Relaxed structures: Sb6Se2Te7

One point defect at a time was put into Sb6Se2Te7: Sb vacancy (site 2 of 2); Sb interstitial. The perfect cell has 30 atoms. Its lattice was held, and the atoms relaxed.

Sb6Se2Te7 (C2/m), relaxed in rev-vdW-DF2 (VASP):
{"group": "C2/m", "cell": {"a": 7.372, "b": 12.794, "c": 10.311, "beta": 103.21}, "sites": [["Sb", "4i", 0.0952, 0.5, 0.8011], ["Sb", "8j", 0.106, 0.1637, 0.7988], ["Se", "4i", 0.2211, 0, 0.6499], ["Te", "2a", 0, 0, 0], ["Te", "4g", 0, 0.3289, 0], ["Te", "8j", 0.2142, 0.3362, 0.6273]]}

Sb6Se2Te7 (C2/m), relaxed in LDA (CP2K):
{"group": "C2/m", "cell": {"a": 7.301, "b": 12.663, "c": 10.07, "beta": 103.4}, "sites": [["Sb", "4i", 0.094, 0.5, 0.7999], ["Sb", "8j", 0.1063, 0.1633, 0.7971], ["Se", "4i", 0.2205, 0, 0.6456], ["Te", "2a", 0, 0, 0], ["Te", "4g", 0, 0.3287, 0], ["Te", "8j", 0.2136, 0.3364, 0.624]]}

A neutral Sb vacancy (site 2 of 2) in Sb6Se2Te7 (C2/m), 30-atom cell, relaxed in r2SCAN+D3(BJ) (VASP):
29
Lattice="-7.3047 0 -0.0441 -3.6523 6.343 -0.0221 -2.5513 0 -20.4573" pbc="T T T"
Te -9.785 0 -20.489
Te -6.112 2.165 -20.455
Te -9.764 4.178 -20.477
Sb -7.299 0 -18.443
Sb -3.722 2.076 -18.42
Sb -7.375 4.267 -18.442
Se -4.955 0 -16.964
Te -8.546 2.083 -16.727
Te -4.893 4.26 -16.705
Se -2.749 0 -13.911
Te -6.207 2.139 -13.904
Te -9.859 4.204 -13.926
Sb -3.712 1.998 -12.496
Sb -7.364 4.345 -12.518
Te -5.065 0 -10.135
Te -8.631 2.124 -10.142
Te -4.978 4.219 -10.12
Sb -2.562 0 -8.33
Sb -6.249 2.095 -8.28
Sb -9.902 4.248 -8.302
Se -7.534 0 -6.827
Te -3.773 2.054 -6.486
Te -7.426 4.289 -6.508
Te -8.426 2.097 -3.781
Te -4.773 4.246 -3.759
Se -4.772 0 -3.49
Sb -9.629 4.266 -2.062
Sb -2.393 0 -2.009
Sb -5.976 2.077 -2.04

A neutral Sb vacancy (site 2 of 2) in Sb6Se2Te7 (C2/m), 30-atom cell, relaxed in rev-vdW-DF2 (VASP):
29
Lattice="-7.3723 0 -0.0373 -3.6862 6.3972 -0.0187 -2.5581 0 -20.089" pbc="T T T"
Te -2.569 0 -20.051
Te -9.93 4.216 -20.068
Te -6.244 2.181 -20.05
Sb -7.448 0 -18.028
Sb -3.84 2.09 -17.992
Sb -7.526 4.307 -18.011
Se -5.075 0 -16.515
Te -8.713 2.113 -16.267
Te -5.026 4.284 -16.249
Te -6.221 2.076 -13.765
Te -9.908 4.321 -13.784
Se -2.625 0 -13.738
Sb -3.665 2.026 -12.304
Sb -7.351 4.371 -12.322
Te -4.96 0 -9.997
Te -8.608 2.13 -10.049
Te -4.922 4.267 -10.03
Sb -2.437 0 -8.15
Sb -9.88 4.282 -8.164
Sb -6.194 2.115 -8.146
Se -7.392 0 -6.616
Te -3.74 2.109 -6.319
Te -7.426 4.289 -6.337
Te -8.595 2.099 -3.797
Te -4.908 4.298 -3.779
Se -4.889 0 -3.519
Sb -9.797 4.307 -2.056
Sb -2.503 0 -1.982
Sb -6.111 2.09 -2.038

A neutral Sb vacancy (site 2 of 2) in Sb6Se2Te7 (C2/m), 30-atom cell, relaxed in LDA (CP2K):
29
Lattice="-7.301 0 -0.0368 -3.6505 6.3315 -0.0184 -2.5347 0 -19.6052" pbc="T T T"
Te -2.559 0 -19.576
Te -6.202 2.165 -19.571
Te -9.852 4.167 -19.59
Sb -7.381 0 -17.577
Sb -3.82 2.063 -17.554
Sb -7.471 4.268 -17.573
Se -5.04 0 -16.074
Te -8.644 2.089 -15.844
Te -4.994 4.243 -15.825
Se -2.629 0 -13.455
Te -6.141 2.071 -13.461
Te -9.791 4.261 -13.48
Sb -3.624 2.003 -11.994
Sb -7.274 4.328 -12.012
Te -4.883 0 -9.753
Te -8.51 2.129 -9.806
Te -4.859 4.202 -9.788
Sb -2.378 0 -7.94
Sb -6.123 2.094 -7.923
Sb -9.773 4.238 -7.942
Se -7.297 0 -6.405
Te -7.333 4.255 -6.15
Te -3.682 2.077 -6.132
Te -8.531 2.071 -3.756
Te -4.88 4.261 -3.737
Se -4.854 0 -3.491
Sb -2.501 0 -1.953
Sb -6.06 2.062 -2.019
Sb -9.711 4.269 -2.037

A neutral Sb interstitial in Sb6Se2Te7 (C2/m), 30-atom cell, relaxed in r2SCAN+D3(BJ) (VASP):
31
Lattice="-7.3047 0 -0.0441 -3.6523 6.343 -0.0221 -2.5513 0 -20.4573" pbc="T T T"
Te -6.102 2.122 -20.286
Te -9.754 4.221 -20.308
Te -9.712 0 -20.162
Sb -7.386 0 -18.271
Sb -7.419 4.293 -18.263
Sb -3.767 2.05 -18.241
Se -4.84 0 -16.773
Te -8.584 2.102 -16.576
Te -4.931 4.241 -16.554
Te -6.164 2.062 -14.092
Te -9.816 4.282 -14.114
Se -2.526 0 -13.84
Sb -7.487 0 -12.388
Sb -3.762 2.071 -12.38
Sb -7.414 4.272 -12.402
Te -4.978 0 -10.43
Te -8.648 2.164 -10.408
Te -4.996 4.179 -10.386
Sb -6.29 2.058 -8.472
Sb -9.943 4.285 -8.494
Sb -2.546 0 -8.396
Se -7.482 0 -6.998
Te -3.799 2.154 -6.694
Te -7.451 4.189 -6.716
Sb -3.486 0 -4.38
Se -5.952 0 -3.723
Te -8.469 2.253 -3.505
Te -4.817 4.09 -3.483
Sb -6.098 2.115 -1.789
Sb -9.75 4.228 -1.811
Sb -2.332 0 -1.719

A neutral Sb interstitial in Sb6Se2Te7 (C2/m), 30-atom cell, relaxed in rev-vdW-DF2 (VASP):
31
Lattice="-7.3723 0 -0.0373 -3.6862 6.3972 -0.0187 -2.5581 0 -20.089" pbc="T T T"
Te -6.168 2.153 -19.905
Te -9.854 4.244 -19.924
Te -9.78 0 -19.787
Sb -7.402 0 -17.898
Sb -3.794 2.083 -17.863
Sb -7.48 4.314 -17.882
Se -4.894 0 -16.365
Te -8.668 2.112 -16.197
Te -4.982 4.285 -16.178
Te -6.2 2.071 -13.902
Te -9.886 4.326 -13.921
Se -2.545 0 -13.69
Sb -7.554 0 -12.183
Sb -3.765 2.096 -12.201
Sb -7.451 4.302 -12.219
Te -5.018 0 -10.251
Te -8.717 2.191 -10.218
Te -5.031 4.207 -10.2
Sb -6.332 2.051 -8.286
Sb -10.019 4.346 -8.304
Sb -2.556 0 -8.25
Se -7.554 0 -6.788
Te -3.833 2.196 -6.524
Te -7.52 4.202 -6.542
Sb -3.494 0 -4.344
Se -6.017 0 -3.715
Te -8.548 2.257 -3.51
Te -4.862 4.141 -3.491
Sb -6.147 2.12 -1.776
Sb -9.833 4.277 -1.795
Sb -2.337 0 -1.659

A neutral Sb interstitial in Sb6Se2Te7 (C2/m), 30-atom cell, relaxed in LDA (CP2K):
31
Lattice="-7.301 0 -0.0368 -3.6505 6.3315 -0.0184 -2.5347 0 -19.6052" pbc="T T T"
Te -6.126 2.123 -19.421
Te -9.777 4.208 -19.44
Te -9.695 0 -19.306
Sb -7.324 0 -17.452
Sb -3.775 2.058 -17.416
Sb -7.425 4.273 -17.434
Se -4.867 0 -15.922
Te -8.599 2.088 -15.781
Te -4.949 4.243 -15.762
Te -6.124 2.047 -13.595
Te -9.774 4.285 -13.614
Se -2.503 0 -13.409
Sb -7.48 0 -11.911
Sb -3.71 2.072 -11.918
Sb -7.361 4.259 -11.937
Te -4.952 0 -10.008
Te -8.615 2.173 -9.985
Te -4.964 4.158 -9.966
Sb -2.504 0 -8.054
Sb -6.246 2.022 -8.087
Sb -9.896 4.31 -8.106
Se -7.455 0 -6.614
Te -7.429 4.159 -6.366
Te -3.778 2.172 -6.348
Sb -3.515 0 -4.221
Se -6.009 0 -3.628
Te -8.472 2.242 -3.458
Te -4.822 4.09 -3.44
Sb -9.763 4.229 -1.757
Sb -6.112 2.103 -1.739
Sb -2.324 0 -1.598
